Relaxed structures from a DFT study of Ag on Al's site in AlAs (F-43m)

They can include metastable forms and reference structures, such as a clean host or a free molecule. Learned potentials proposed many of the starting structures, and made any amorphous part.

A periodic cell (AgAl26As27, charge -2), relaxed in r2SCAN:
54
Lattice="-8.5181 0 8.5181 0 8.5181 8.5181 -8.5181 8.5181 0" pbc="T T T"
As -7.101 7.099 4.246
As -4.26 4.269 4.259
As -9.943 9.941 4.25
Al -5.687 5.688 5.687
Al -8.519 8.517 5.665
Al -11.352 11.358 5.683
As -7.096 4.246 7.098
As -9.938 7.097 7.098
As -4.246 7.098 7.102
As -12.787 9.941 7.091
As -7.099 9.938 7.1
As -9.938 12.794 7.098
Ag -8.523 0.056 8.516
Al -8.517 5.662 8.518
Al -11.371 8.518 8.516
Al -5.665 8.517 8.52
Al -8.517 11.373 8.518
Al -14.206 11.342 8.562
Al -11.34 14.212 8.567
As -9.937 4.248 9.94
As -12.789 7.099 9.935
As -7.097 7.097 9.94
As -9.936 9.938 9.936
As -4.249 9.939 9.944
As -12.776 12.775 9.932
As -7.097 12.795 9.938
As -15.564 9.989 9.992
As -9.973 15.585 9.976
Al -11.35 5.687 11.349
Al -14.211 8.559 11.342
Al -16.993 11.342 11.349
Al -8.565 14.212 11.34
Al -11.346 16.988 11.348
Al -8.516 8.517 11.372
Al -11.366 11.356 11.37
Al -5.684 11.358 11.352
Al -14.191 14.18 11.364
As -9.934 7.098 12.789
As -12.776 9.923 12.779
As -7.091 9.94 12.787
As -15.623 12.776 12.779
As -9.928 12.774 12.777
As -12.776 15.614 12.778
Al -11.341 8.557 14.213
Al -8.559 11.34 14.208
Al -14.185 11.357 14.188
Al -16.987 14.213 14.215
Al -11.361 14.178 14.192
Al -14.207 16.988 14.208
As -9.991 9.991 15.563
As -12.776 12.775 15.625
As -15.581 15.586 15.582
Al -11.346 11.342 16.996
Al -14.213 14.213 16.988

A periodic cell (AgAl26As27, atomic moments summing to 1.1 μB), relaxed in r2SCAN:
54
Lattice="-8.5181 0 8.5181 0 8.5181 8.5181 -8.5181 8.5181 0" pbc="T T T"
Al -5.661 5.678 0.022
Al -2.846 0.038 2.848
Al -5.677 2.841 2.837
Al -2.83 5.66 2.832
Al -8.509 11.348 2.842
Al -8.496 5.676 2.862
Al -5.642 8.511 2.878
As -4.259 4.257 4.259
As -7.087 7.099 4.279
As -9.932 9.944 4.272
Al -5.675 0.039 5.667
Al -2.84 2.844 5.68
Al -11.352 5.682 5.684
Al -5.684 5.66 5.689
Al -0.023 5.684 5.663
Al -8.513 8.517 5.686
As -7.108 4.239 7.101
As -9.934 7.1 7.103
As -4.272 7.103 7.089
As -12.77 9.943 7.103
As -7.098 9.948 7.1
As -9.938 12.782 7.097
Ag -8.518 0.059 8.521
Al -8.518 5.667 8.517
Al -2.85 5.686 8.495
Al -11.354 8.517 8.521
Al -5.681 8.518 8.515
Al -14.2 11.345 8.525
Al -8.517 11.364 8.519
As -9.932 4.239 9.93
As -12.761 7.099 9.948
As -7.104 7.101 9.93
As -9.939 9.948 9.936
As -4.264 9.945 9.929
As -12.779 12.785 9.941
As -7.096 12.781 9.941
As -15.523 9.95 10.038
As -9.989 15.554 10.009
Al -5.686 5.686 11.35
Al -8.522 8.518 11.351
Al -11.357 11.362 11.358
As -9.948 7.103 12.76
As -7.108 9.948 12.766
As -12.776 9.957 12.779
As -15.611 12.785 12.778
As -9.943 12.785 12.776
As -12.778 15.615 12.777
Al -11.382 8.525 14.171
Al -8.544 11.345 14.195
Al -14.195 11.363 14.198
As -10.017 9.951 15.529
As -12.776 12.785 15.613
As -15.552 15.556 15.559
Al -11.353 11.342 17.012

A periodic cell (AgAl26As27, charge +2), relaxed in r2SCAN:
54
Lattice="-8.5181 0 8.5181 0 8.5181 8.5181 -8.5181 8.5181 0" pbc="T T T"
Al -5.66 5.703 0.043
Al -2.831 5.628 2.828
Al -2.883 0.095 2.872
Al -8.487 5.704 2.867
Al -5.606 8.459 2.918
Al -8.534 11.333 2.856
As -4.268 4.247 4.258
As -7.092 7.089 4.303
As -9.939 9.939 4.297
Al -5.659 0.096 5.64
Al -2.912 8.473 5.614
Al -2.839 2.868 5.687
Al -5.701 5.629 5.692
Al -11.348 5.692 5.693
Al -8.518 8.514 5.704
Al -5.697 11.36 5.693
As -7.128 4.207 7.108
As -9.934 7.09 7.111
As -4.315 7.093 7.082
As -12.75 9.937 7.104
As -7.118 9.954 7.105
As -9.941 12.804 7.102
Ag -8.519 0.091 8.524
Al -8.529 5.653 8.516
Al -2.869 5.713 8.466
Al -11.341 8.515 8.525
Al -5.713 8.518 8.509
Al -14.198 11.329 8.498
Al -2.855 11.327 8.519
Al -8.526 11.384 8.518
As -9.93 4.205 9.922
As -7.126 7.093 9.917
As -4.303 9.941 9.927
As -9.939 9.955 9.925
As -12.789 12.781 9.946
As -7.113 12.805 9.932
As -12.738 7.087 9.952
As -10.015 15.593 10.017
As -15.492 9.885 10.077
Al -5.711 5.698 11.334
Al -8.536 8.518 11.328
Al -11.354 11.361 11.341
Al -5.698 11.386 11.346
As -9.96 7.094 12.731
As -7.12 9.943 12.738
As -12.781 9.973 12.779
As -15.61 12.782 12.782
As -9.96 12.78 12.77
As -12.788 15.591 12.774
Al -8.572 5.711 14.172
Al -8.535 11.331 14.18
As -10.058 9.883 15.497
As -15.545 15.589 15.542
As -12.781 12.778 15.604

A periodic cell (AgAl26As27, charge -1, atomic moments summing to 0.6 μB), relaxed in r2SCAN:
54
Lattice="-8.5181 0 8.5181 0 8.5181 8.5181 -8.5181 8.5181 0" pbc="T T T"
Al -2.808 0.008 2.812
Al -8.514 5.664 2.85
As -9.925 9.948 4.249
As -4.259 4.259 4.258
As -7.091 7.102 4.255
Al -5.709 0.007 5.707
Al -11.357 5.682 5.68
Al -5.682 5.68 5.684
Al -0.003 5.664 5.669
Al -8.513 8.517 5.67
Al -11.364 11.343 5.675
As -7.099 4.258 7.101
As -9.936 7.109 7.101
As -4.251 7.101 7.092
As -12.791 9.946 7.112
As -7.092 9.942 7.094
As -9.944 12.762 7.091
Ag -8.52 0.031 8.517
Al -8.517 5.675 8.519
Al -11.368 8.517 8.523
Al -5.667 8.517 8.514
Al -8.518 11.353 8.518
Al -11.361 14.184 8.515
Al -5.674 14.185 8.52
Al -14.214 11.361 8.562
As -9.935 4.258 9.937
As -12.786 7.103 9.944
As -7.098 7.108 9.937
As -9.943 9.941 9.942
As -4.245 9.947 9.925
As -12.778 12.787 9.942
As -7.092 12.763 9.944
As -15.569 9.979 9.994
As -9.963 15.52 9.971
Al -16.993 11.365 11.346
Al -11.355 5.68 11.351
Al -5.676 5.684 11.359
Al -8.522 8.517 11.367
Al -14.204 8.558 11.354
Al -5.673 11.343 11.361
Al -11.366 11.362 11.37
As -9.945 7.101 12.781
As -12.775 9.935 12.778
As -7.111 9.947 12.787
As -15.61 12.787 12.776
As -9.94 12.787 12.78
As -12.775 15.636 12.779
Al -11.349 8.556 14.202
Al -14.184 11.362 14.188
Al -8.559 11.362 14.212
As -9.985 9.98 15.561
As -12.774 12.787 15.616
As -15.592 15.521 15.585
Al -11.338 11.359 16.994

A periodic cell (AgAl26As27, charge +1, atomic moments summing to 0.5 μB), relaxed in r2SCAN:
54
Lattice="-8.5181 0 8.5181 0 8.5181 8.5181 -8.5181 8.5181 0" pbc="T T T"
Al -5.656 5.679 0.035
Al -2.838 0.075 2.834
Al -5.678 2.845 2.838
Al -2.838 5.663 2.831
Al -8.481 5.673 2.871
Al -5.644 8.515 2.878
As -4.259 4.252 4.258
As -7.087 7.1 4.278
As -9.922 9.947 4.27
Al -0.043 5.683 5.649
Al -5.688 0.076 5.673
Al -2.843 2.844 5.677
Al -11.348 5.709 5.689
Al -5.684 5.661 5.682
Al -8.508 8.522 5.687
As -7.115 4.246 7.097
As -9.929 7.114 7.107
As -4.277 7.104 7.08
As -12.772 9.945 7.113
As -7.098 9.953 7.099
As -9.942 12.776 7.093
Ag -8.526 0.04 8.513
Al -5.691 2.843 8.515
Al -8.521 5.678 8.516
Al -2.861 5.686 8.474
Al -11.353 8.521 8.526
Al -5.684 8.522 8.506
Al -8.519 11.367 8.517
As -9.934 4.246 9.926
As -12.763 7.102 9.947
As -7.112 7.116 9.923
As -9.941 9.954 9.934
As -4.268 9.951 9.916
As -12.789 12.788 9.946
As -7.096 12.776 9.939
As -15.538 9.935 10.026
As -9.987 15.53 10.006
Al -5.697 5.709 11.339
Al -8.532 8.523 11.347
Al -8.514 2.847 11.355
Al -11.359 11.368 11.352
As -9.957 7.104 12.755
As -12.781 9.967 12.773
As -7.123 9.953 12.762
As -15.604 12.789 12.77
As -9.961 12.793 12.776
As -12.781 15.623 12.772
Al -11.39 8.53 14.161
Al -14.199 11.369 14.198
Al -8.549 11.366 14.19
As -10.012 9.941 15.529
As -12.772 12.79 15.599
As -15.559 15.533 15.557
Al -11.352 11.36 17.012

A periodic cell (AgAl26As27, charge +1, atomic moments summing to 1.6 μB), relaxed in r2SCAN:
54
Lattice="-8.5181 0 8.5181 0 8.5181 8.5181 -8.5181 8.5181 0" pbc="T T T"
Ag -0.006 0 0.006
Al -2.844 2.848 0.011
Al -5.674 5.668 0.029
Al -5.662 2.848 2.827
Al -2.853 5.677 2.832
Al -2.855 0.034 2.863
Al -0.057 2.849 2.858
Al -8.485 5.654 2.886
Al -5.669 8.506 2.873
As -4.257 4.259 4.26
As -7.099 7.101 4.294
As -9.948 9.937 4.288
Al -0.038 5.663 5.638
Al -5.661 0.035 5.655
Al -8.453 2.846 5.659
Al -2.85 2.849 5.689
Al -11.347 5.681 5.696
Al -5.66 5.679 5.685
Al -8.523 8.52 5.702
Al -5.691 11.354 5.679
As -7.087 4.27 7.105
As -9.941 7.1 7.114
As -4.248 7.112 7.095
As -12.772 9.936 7.103
As -7.1 9.944 7.105
As -9.932 12.776 7.094
Al -5.668 2.847 8.501
Al -8.516 5.68 8.517
Al -2.845 5.67 8.491
Al -11.36 8.519 8.525
Al -5.675 8.523 8.51
Al -8.519 11.36 8.519
As -9.944 4.27 9.931
As -12.786 7.108 9.942
As -7.094 7.103 9.921
As -9.938 9.941 9.932
As -4.259 9.936 9.931
As -7.105 12.774 9.946
As -15.562 10 10.021
As -12.77 12.779 9.953
As -9.993 15.54 10.034
Al -5.691 5.685 11.341
Al -8.512 8.52 11.334
Al -11.348 11.35 11.359
As -9.939 7.105 12.743
As -7.084 9.935 12.746
As -12.781 9.955 12.778
As -15.61 12.769 12.755
As -9.946 12.758 12.806
As -12.776 15.593 12.777
Al -11.366 8.514 14.162
As -9.984 10 15.533
As -15.56 15.547 15.528
As -12.786 12.779 15.605

A periodic cell (AgAl63As64, charge -2), relaxed in r2SCAN:
128
Lattice="-11.3574 0 11.3574 0 11.3574 11.3574 -11.3574 11.3574 0" pbc="T T T"
As -9.941 9.94 4.242
As -12.781 12.779 4.243
As -4.259 4.262 4.258
As -7.101 7.104 4.257
Al -5.679 5.683 5.679
Al -8.53 8.532 5.669
Al -11.359 11.358 5.655
Al -14.187 14.189 5.67
As -7.1 4.262 7.099
As -9.936 7.097 7.093
As -4.258 7.104 7.1
As -12.776 9.941 7.094
As -7.094 9.939 7.093
As -15.62 12.782 7.095
As -9.942 12.776 7.094
As -12.779 15.625 7.095
Al -8.529 5.671 8.529
Al -11.36 8.513 8.513
Al -5.669 8.532 8.53
Al -14.202 11.355 8.513
Al -8.513 11.361 8.513
Al -17.045 14.189 8.528
Al -11.355 14.203 8.513
Al -14.186 17.049 8.53
As -9.936 4.244 9.938
As -12.775 7.094 9.941
As -7.094 7.097 9.936
As -15.621 9.941 9.939
As -9.937 9.938 9.937
As -4.242 9.938 9.941
As -18.472 12.78 9.934
As -12.779 12.78 9.936
As -7.094 12.776 9.942
As -15.621 15.625 9.937
As -9.94 15.623 9.94
As -12.777 18.476 9.938
Ag -11.363 0.038 11.355
Al -11.357 5.654 11.358
Al -14.202 8.513 11.355
Al -8.513 8.513 11.361
Al -17.061 11.358 11.356
Al -11.358 11.358 11.358
Al -5.654 11.358 11.36
Al -19.886 14.184 11.401
Al -14.202 14.203 11.36
Al -8.513 14.203 11.355
Al -17.036 17.038 11.372
Al -11.358 17.062 11.358
Al -14.181 19.891 11.406
As -12.778 4.244 12.779
As -15.622 7.097 12.779
As -9.94 7.095 12.775
As -18.473 9.94 12.774
As -12.779 9.938 12.779
As -7.094 9.941 12.777
As -21.245 12.83 12.828
As -15.621 12.776 12.774
As -9.937 12.78 12.779
As -4.243 12.779 12.781
As -18.444 15.629 12.773
As -12.775 15.623 12.775
As -7.095 15.625 12.778
As -15.627 18.447 12.775
As -9.939 18.477 12.776
As -12.818 21.259 12.818
Al -14.186 5.671 14.186
Al -17.046 8.532 14.185
Al -11.355 8.513 14.202
Al -19.89 11.4 14.183
Al -14.202 11.361 14.202
Al -8.513 11.355 14.202
Al -22.672 14.184 14.186
Al -17.045 14.198 14.2
Al -11.36 14.203 14.202
Al -5.67 14.189 14.187
Al -19.873 17.027 14.2
Al -14.201 17.043 14.202
Al -8.53 17.049 14.185
Al -17.03 19.871 14.201
Al -11.405 19.892 14.181
Al -14.184 22.667 14.185
As -12.779 7.097 15.621
As -15.622 9.939 15.622
As -9.939 9.941 15.621
As -18.446 12.774 15.626
As -12.773 12.776 15.621
As -7.095 12.781 15.62
As -21.3 15.629 15.628
As -15.615 15.613 15.616
As -9.937 15.625 15.62
As -12.775 18.447 15.627
As -18.457 18.455 15.616
As -15.629 21.299 15.629
Al -14.186 8.532 17.046
Al -17.036 11.377 17.036
Al -19.873 14.198 17.027
Al -14.199 14.197 17.047
Al -8.529 14.189 17.045
Al -22.7 17.038 17.037
Al -17.036 17.032 17.037
Al -11.373 17.038 17.036
Al -19.872 19.871 17.043
Al -14.2 19.87 17.03
Al -17.037 22.705 17.037
Al -11.356 11.358 17.061
As -15.626 12.773 18.447
As -12.772 15.629 18.445
As -21.298 18.447 18.446
As -18.444 21.299 18.444
As -12.774 9.939 18.473
As -9.934 12.779 18.472
As -18.457 15.613 18.458
As -15.615 18.455 18.458
Al -14.183 11.399 19.89
Al -17.027 14.198 19.874
Al -11.399 14.184 19.887
Al -19.871 17.043 19.872
Al -14.198 17.026 19.874
Al -22.667 19.892 19.893
Al -17.042 19.87 19.872
Al -19.888 22.667 19.889
As -12.831 12.832 21.242
As -15.628 15.629 21.301
As -18.446 18.448 21.298
As -21.257 21.26 21.256
Al -14.186 14.185 22.674
Al -17.037 17.038 22.7
Al -19.892 19.893 22.667

A periodic cell (AgAl63As64, atomic moments summing to 1.1 μB), relaxed in r2SCAN:
128
Lattice="-11.3574 0 11.3574 0 11.3574 11.3574 -11.3574 11.3574 0" pbc="T T T"
Al -5.677 5.676 -0.001
Al -8.505 8.52 0.022
Al -2.842 0.022 2.842
Al -8.515 5.673 2.841
Al -2.829 5.656 2.828
Al -5.667 8.506 2.841
Al -11.34 14.18 2.839
Al -11.335 8.516 2.857
Al -8.473 11.355 2.886
As -4.257 4.254 4.257
As -7.096 7.094 4.261
As -9.922 9.934 4.277
As -12.771 12.778 4.266
Al -5.679 0.013 5.677
Al -5.678 5.671 5.678
Al -0.002 5.677 5.677
Al -14.193 8.519 5.682
Al -8.514 8.505 5.691
Al -2.84 8.507 5.669
Al -11.353 11.352 5.683
Al -5.678 11.352 5.679
Al -14.195 14.196 5.681
Al -8.515 14.195 5.682
As -7.1 4.254 7.098
As -9.938 7.086 7.104
As -4.261 7.095 7.096
As -12.774 9.935 7.103
As -7.097 9.933 7.099
As -15.615 12.777 7.101
As -9.936 12.777 7.101
As -12.776 15.617 7.098
Al -8.517 0.023 8.511
Al -8.528 5.657 8.527
Al -2.841 5.676 8.516
Al -17.033 8.519 8.522
Al -11.357 8.509 8.52
Al -5.686 8.508 8.517
Al -0.022 8.524 8.506
Al -14.195 11.354 8.52
Al -8.517 11.353 8.517
Al -17.036 14.196 8.519
Al -11.357 14.197 8.518
Al -5.682 14.196 8.514
Al -8.522 17.041 8.521
As -9.948 4.229 9.941
As -12.775 7.091 9.939
As -7.105 7.088 9.936
As -15.613 9.936 9.94
As -9.938 9.935 9.937
As -4.27 9.94 9.923
As -18.451 12.777 9.942
As -12.776 12.777 9.938
As -7.1 12.777 9.936
As -15.617 15.617 9.937
As -9.938 15.619 9.938
As -12.779 18.455 9.934
Al -2.845 8.527 11.335
Ag -11.36 0.07 11.355
Al -11.358 5.661 11.356
Al -5.68 5.677 11.354
Al -14.194 8.509 11.357
Al -8.521 8.51 11.355
Al -17.033 11.352 11.36
Al -11.357 11.354 11.357
Al -5.681 11.353 11.354
Al -19.881 14.177 11.373
Al -14.197 14.196 11.357
Al -8.517 14.197 11.357
Al -11.356 17.039 11.358
As -12.771 4.229 12.767
As -15.61 7.086 12.777
As -9.941 7.091 12.773
As -18.44 9.935 12.792
As -12.777 9.935 12.775
As -7.103 9.936 12.772
As -15.615 12.777 12.777
As -9.939 12.778 12.775
As -4.261 12.778 12.768
As -18.451 15.619 12.78
As -12.777 15.619 12.775
As -7.097 15.617 12.776
As -15.618 18.46 12.774
As -9.933 18.453 12.781
As -12.821 21.236 12.838
As -21.203 12.776 12.875
Al -8.519 5.677 14.195
Al -11.359 8.51 14.192
Al -5.684 8.52 14.191
Al -14.198 11.353 14.196
Al -8.52 11.355 14.193
Al -17.033 14.195 14.199
Al -11.358 14.197 14.196
Al -5.677 14.194 14.192
Al -14.193 17.041 14.193
As -12.778 7.087 15.609
As -15.616 9.933 15.616
As -9.942 9.936 15.61
As -18.428 12.785 15.645
As -12.779 12.778 15.613
As -7.101 12.777 15.611
As -21.291 15.621 15.624
As -15.615 15.625 15.611
As -9.939 15.617 15.616
As -18.457 18.458 15.614
As -12.777 18.454 15.621
As -15.619 21.293 15.618
Al -8.523 8.52 17.03
Al -11.361 11.353 17.031
Al -14.201 14.197 17.031
Al -8.521 14.195 17.034
Al -17.037 17.037 17.035
Al -11.358 17.033 17.037
As -12.792 9.939 18.441
As -15.646 12.787 18.425
As -9.947 12.78 18.449
As -12.783 15.625 18.443
As -18.459 15.625 18.458
As -21.296 18.458 18.452
As -15.618 18.458 18.454
As -18.454 21.293 18.452
Al -14.238 11.368 19.832
Al -11.389 14.183 19.87
Al -14.198 17.033 19.873
As -12.863 12.782 21.201
As -21.239 21.237 21.244
As -15.626 15.623 21.289
As -18.452 18.456 21.296
Al -14.195 14.179 22.683

A periodic cell (AgAl63As64, charge +2), relaxed in r2SCAN:
128
Lattice="-11.3574 0 11.3574 0 11.3574 11.3574 -11.3574 11.3574 0" pbc="T T T"
Al -5.676 5.68 0.013
Al -5.692 2.855 2.837
Al -8.515 5.687 2.842
Al -2.829 5.651 2.831
Al -5.653 8.493 2.85
Al -2.864 0.063 2.865
Al -11.317 8.545 2.859
Al -8.434 11.328 2.923
Al -11.356 14.173 2.851
As -4.257 4.25 4.258
As -7.093 7.091 4.263
As -9.915 9.935 4.302
As -12.768 12.776 4.291
Al -5.678 0.051 5.678
Al -8.52 2.857 5.663
Al -2.838 2.856 5.694
Al -11.347 5.681 5.679
Al -5.678 5.671 5.678
Al -0.013 5.682 5.679
Al -14.187 8.533 5.692
Al -8.506 8.492 5.704
Al -2.847 8.495 5.656
Al -5.676 11.331 5.68
Al -11.346 11.354 5.708
Al -8.512 14.196 5.694
As -7.099 4.25 7.099
As -9.94 7.081 7.114
As -4.262 7.092 7.094
As -12.772 9.935 7.113
As -7.103 9.93 7.105
As -15.604 12.78 7.11
As -9.932 12.785 7.11
As -12.773 15.625 7.108
Al -2.916 11.342 8.438
Al -8.494 0.063 8.489
Al -5.664 2.856 8.517
Al -14.193 5.679 8.52
Al -8.527 5.652 8.525
Al -2.84 5.689 8.515
Al -17.022 8.534 8.527
Al -11.352 8.511 8.528
Al -5.699 8.496 8.509
Al -14.185 11.361 8.529
Al -8.521 11.353 8.522
Al -11.355 14.205 8.525
Al -5.69 14.196 8.515
Al -8.525 17.053 8.527
As -9.953 4.218 9.948
As -12.774 7.087 9.939
As -7.115 7.083 9.939
As -15.601 9.935 9.943
As -9.941 9.936 9.94
As -4.296 9.942 9.916
As -18.425 12.774 9.944
As -12.772 12.785 9.941
As -7.109 12.785 9.933
As -15.607 15.624 9.94
As -9.937 15.631 9.938
As -12.774 18.468 9.939
Al -5.679 5.681 11.339
Al -2.848 8.555 11.314
Al -5.705 11.357 11.348
Ag -11.354 0.098 11.359
Al -11.357 5.668 11.356
Al -19.86 8.548 11.397
Al -14.186 8.51 11.361
Al -8.529 8.512 11.353
Al -17.007 11.354 11.367
Al -11.357 11.361 11.357
Al -19.87 14.169 11.353
Al -14.189 14.205 11.358
Al -8.524 14.205 11.356
Al -2.845 14.17 11.351
Al -11.355 17.048 11.358
As -12.762 4.218 12.763
As -15.599 7.08 12.775
As -9.941 7.088 12.772
As -18.414 9.936 12.798
As -12.774 9.936 12.773
As -7.114 9.937 12.77
As -15.604 12.785 12.78
As -9.942 12.786 12.772
As -4.286 12.777 12.768
As -18.451 15.609 12.789
As -12.777 15.631 12.776
As -7.106 15.625 12.773
As -15.616 18.473 12.778
As -9.937 18.468 12.777
As -12.832 21.278 12.846
As -21.177 12.732 12.901
Al -8.523 5.682 14.191
Al -11.361 8.512 14.185
Al -5.693 8.536 14.185
Al -14.192 11.353 14.192
Al -8.529 11.362 14.184
Al -17.021 14.195 14.2
Al -11.358 14.206 14.189
Al -14.188 17.053 14.188
As -12.773 7.082 15.6
As -15.609 9.93 15.61
As -9.944 9.936 15.599
As -12.782 12.786 15.603
As -7.11 12.781 15.603
As -21.28 15.613 15.625
As -15.613 15.637 15.612
As -9.941 15.626 15.607
As -18.459 18.46 15.612
As -12.78 18.469 15.618
As -15.626 21.289 15.626
As -18.411 12.794 15.66
Al -8.528 8.535 17.02
Al -11.366 11.357 17.006
Al -14.201 14.198 17.022
Al -17.037 17.052 17.034
As -12.797 9.94 18.416
As -15.659 12.793 18.411
As -9.947 12.778 18.425
As -12.789 15.615 18.445
As -18.445 21.289 18.444
As -18.457 15.637 18.46
As -21.291 18.471 18.454
As -15.614 18.459 18.457
Al -11.397 8.551 19.859
Al -11.368 14.175 19.861
As -12.883 12.734 21.181
As -21.231 21.278 21.233
As -15.621 15.611 21.284
As -18.452 18.469 21.292

A periodic cell (AgAl63As64, charge -1, atomic moments summing to 0.6 μB), relaxed in r2SCAN:
128
Lattice="-11.3574 0 11.3574 0 11.3574 11.3574 -11.3574 11.3574 0" pbc="T T T"
Al -2.798 0.001 2.801
As -12.761 12.785 4.243
As -4.257 4.257 4.255
As -7.099 7.096 4.258
As -9.93 9.939 4.251
Al -5.679 0.001 5.678
Al -5.68 5.674 5.678
Al -14.193 8.521 5.674
Al -8.521 8.522 5.676
Al -11.354 11.355 5.663
Al -14.19 14.186 5.667
As -7.102 4.257 7.1
As -9.936 7.097 7.097
As -4.261 7.096 7.096
As -12.775 9.943 7.095
As -7.093 9.937 7.093
As -15.619 12.778 7.098
As -9.937 12.777 7.093
As -12.778 15.613 7.089
Al -14.2 5.684 8.514
Al -8.528 5.671 8.527
Al -17.042 8.521 8.522
Al -11.358 8.517 8.515
Al -5.675 8.522 8.521
Al -14.199 11.355 8.516
Al -8.512 11.358 8.512
Al -17.052 14.185 8.526
Al -11.355 14.196 8.512
Al -14.203 17.022 8.513
Al -11.363 19.856 8.507
As -9.942 4.251 9.94
As -12.776 7.103 9.939
As -7.097 7.097 9.935
As -15.621 9.943 9.941
As -9.936 9.94 9.935
As -4.248 9.94 9.928
As -12.778 12.779 9.936
As -7.093 12.777 9.936
As -15.627 15.612 9.937
As -9.936 15.617 9.935
As -12.786 18.437 9.927
As -18.477 12.783 9.954
Ag -11.359 0.025 11.356
Al -11.358 5.67 11.357
Al -5.681 5.679 11.362
Al -14.201 8.517 11.357
Al -8.515 8.517 11.357
Al -17.054 11.355 11.361
Al -11.358 11.357 11.357
Al -5.661 11.355 11.352
Al -19.892 14.203 11.405
Al -14.203 14.196 11.359
Al -8.513 14.196 11.354
Al -11.358 17.036 11.356
Al -14.199 19.861 11.352
Al -8.517 19.861 11.36
As -12.774 4.252 12.774
As -15.619 7.098 12.778
As -9.939 7.103 12.775
As -18.469 9.94 12.785
As -12.78 9.94 12.778
As -7.095 9.943 12.773
As -21.248 12.822 12.835
As -15.623 12.777 12.778
As -9.938 12.779 12.777
As -4.239 12.783 12.76
As -18.445 15.636 12.781
As -12.78 15.616 12.778
As -7.09 15.612 12.776
As -15.626 18.449 12.774
As -9.93 18.438 12.785
As -12.797 21.192 12.805
Al -14.189 5.671 14.186
Al -8.514 5.685 14.2
Al -17.042 8.523 14.192
Al -11.358 8.517 14.199
Al -5.673 8.522 14.192
Al -19.879 11.4 14.197
Al -14.204 11.358 14.201
Al -8.517 11.355 14.197
Al -22.669 14.208 14.189
Al -17.043 14.201 14.201
Al -11.361 14.196 14.201
Al -5.665 14.185 14.187
Al -14.199 17.04 14.199
Al -8.514 17.022 14.2
Al -11.352 19.857 14.206
As -12.78 7.097 15.616
As -15.623 9.937 15.62
As -9.941 9.943 15.618
As -18.442 12.779 15.631
As -12.779 12.777 15.62
As -7.097 12.778 15.616
As -21.29 15.639 15.63
As -15.617 15.621 15.616
As -9.938 15.613 15.624
As -12.777 18.447 15.627
As -18.453 18.469 15.618
As -15.605 21.305 15.605
Al -11.353 5.679 17.033
Al -14.195 8.522 17.037
Al -8.522 8.521 17.039
Al -17.037 11.37 17.035
Al -19.871 14.201 17.03
Al -14.201 14.201 17.042
Al -8.526 14.186 17.047
Al -17.036 17.042 17.036
Al -11.363 17.036 17.038
Al -11.362 11.355 17.05
As -15.631 12.779 18.44
As -12.782 15.638 18.441
As -21.296 18.446 18.443
As -12.787 9.938 18.462
As -9.955 12.784 18.47
As -18.455 15.621 18.455
As -15.619 18.469 18.454
As -18.468 21.305 18.466
Al -14.194 11.399 19.874
Al -8.56 11.357 19.913
Al -17.029 14.201 19.871
Al -11.404 14.207 19.883
Al -19.873 17.04 19.873
As -12.827 12.823 21.236
As -15.628 15.636 21.291
As -18.448 18.449 21.296
As -21.278 21.192 21.266
Al -14.182 14.203 22.667
Al -17.035 17.036 22.708
